Relaxed structures: NbWSi4

Films of NbWSi4 with (010) faces were cut to different thicknesses. Each has the bulk's composition, and bare surfaces. Indices refer to the conventional cell of the ordered crystal (P21/m). On the tetragonal axes of the simpler crystal in which Nb and W aren't told apart, (010) is of the type {110}. The in-plane lattice was held at the bulk's, and all atoms relaxed.

The (010) surface of NbWSi4 (P21/m), 4.6 Å film, relaxed in PBEsol (VASP):
12
Lattice="7.9315 0.0001 0 -0.0402 4.5981 0 0 0 15.2847" pbc="T T F"
Si 2.291 0.617 6.282
Si 3.709 2.758 6.395
Nb 0.924 2.854 6.433
Si 7.466 0.583 6.594
Si 6.224 2.83 6.581
W 4.892 0.501 6.878
W 2.999 4.097 8.407
Si 1.667 1.768 8.703
Si 0.425 4.015 8.691
Nb 6.968 1.744 8.851
Si 4.183 1.84 8.889
Si 5.6 3.981 9.003

The (010) surface of NbWSi4 (P21/m), 6.9 Å film, relaxed in PBEsol (VASP):
18
Lattice="7.9315 0.0001 0 -0.0402 4.5981 0 0 0 17.5693" pbc="T T F"
Si 6.203 2.862 6.444
Si 7.53 0.531 6.532
Nb 0.962 2.849 6.482
Si 3.661 2.93 6.494
Si 2.383 0.568 6.561
W 4.959 0.605 6.665
Si 4.258 1.712 8.785
Nb 6.924 1.745 8.785
Si 1.628 1.76 8.785
Si 0.341 4.009 8.785
W 2.933 3.998 8.785
Si 5.555 4.028 8.785
W 4.959 0.605 10.905
Si 7.53 0.531 11.037
Si 2.383 0.568 11.009
Nb 0.962 2.849 11.088
Si 3.661 2.93 11.076
Si 6.203 2.862 11.125

The (010) surface of NbWSi4 (P21/m), 9.1 Å film, relaxed in PBEsol (VASP):
24
Lattice="7.9315 0.0001 0 -0.0402 4.5981 0 0 0 19.854" pbc="T T F"
Nb 0.987 2.863 6.43
Si 2.41 0.565 6.542
Si 7.537 0.556 6.527
Si 3.675 2.925 6.49
Si 6.218 2.856 6.46
W 4.969 0.596 6.678
Si 1.642 1.752 8.722
Si 0.334 4.02 8.729
Si 4.278 1.716 8.801
Nb 6.936 1.736 8.795
W 2.947 4.011 8.789
Si 5.578 4.027 8.815
Si 2.313 0.571 11.039
W 4.945 0.587 11.065
Si 7.557 0.578 11.125
Si 6.25 2.846 11.132
Nb 0.955 2.862 11.059
Si 3.613 2.882 11.052
W 2.922 4.002 13.176
Si 0.354 4.042 13.327
Si 5.482 4.033 13.312
Si 1.673 1.742 13.394
Si 4.216 1.673 13.364
Nb 6.904 1.736 13.424
